Monoclinic Ag2ZnSnO4 from first principles

This crystal was modelled from Ag2ZnSiO4 (Pc) by replacing Si by Sn.

Method
HSE06: hybrid DFT (VASP), gave the structure
r2SCAN: meta-GGA DFT (VASP), relaxed for itself
SevenNet-0: machine-learned potential, relaxed for itself
PBEsol: plane-wave DFT (VASP), relaxed for itself

Computing times, on virtual CPUs of a shared Intel Xeon server
Method | k-points | One run
HSE06 (VASP) | 3×3×2 | 12 min on 16 CPUs
PBEsol (VASP) | 6×5×4 | 3.4 min on 4 CPUs
r2SCAN (VASP) | 6×5×4 | 4.8 min on 16 CPUs
SevenNet-0 | n/a | under 1 s on 1 CPU
One run is the wall time to compute the 16-atom cell from scratch, at fixed geometry with those k-points, plus any analysis of its bands, orbitals and charges, which differs between methods. Semilocal runs correct the energies, forces and stresses of HSE06 (VASP) for a coarse k-mesh, and a single run's time leaves them out.

The HSE06 k-mesh is coarse, which can put its gap about 0.05 eV off.

Structure
The crystal is monoclinic (Pc). Its primitive cell in extended XYZ format, in Å:
16
Lattice="5.6914 0 -0.0216 0 5.8797 0 -5.6604 0 7.3555" pbc="T T T"
O 0.894 1.765 5.241
O 3.724 4.115 1.563
O -2.345 0.827 7.055
O 0.485 5.052 3.377
O 0.477 2.121 2.047
O -2.353 3.759 5.725
O -1.96 1.193 3.894
O 0.871 4.687 0.217
Sn -2.858 1.883 5.485
Sn -0.028 3.997 1.807
Zn -0.008 1.066 3.645
Zn -2.838 4.814 7.323
Ag 0.031 1.067 7.31
Ag 2.861 4.812 3.633
Ag 2.85 1.779 1.79
Ag 0.02 4.101 5.468

Zn has 4 O at 1.96 to 1.97 Å; Ag has 4 O at 2.34 to 2.50 Å; Sn has 4 O at 1.95 to 1.96 Å.

Properties
Property | HSE06 | r2SCAN | SevenNet-0 | PBEsol
Band gap (eV) | 1.29 | 0.24 | n/a | 0.12
Formation energy (eV/atom) | −0.945 | −1.034 | −0.914 | −0.897
Volume per atom (Å³) | 15.34 | 15.04 | 15.74 | 14.76

In HSE06 the valence edge is mainly Ag d and O p.

Stability
At 0 K, SevenNet-0 finds almost no stiffness against one strain.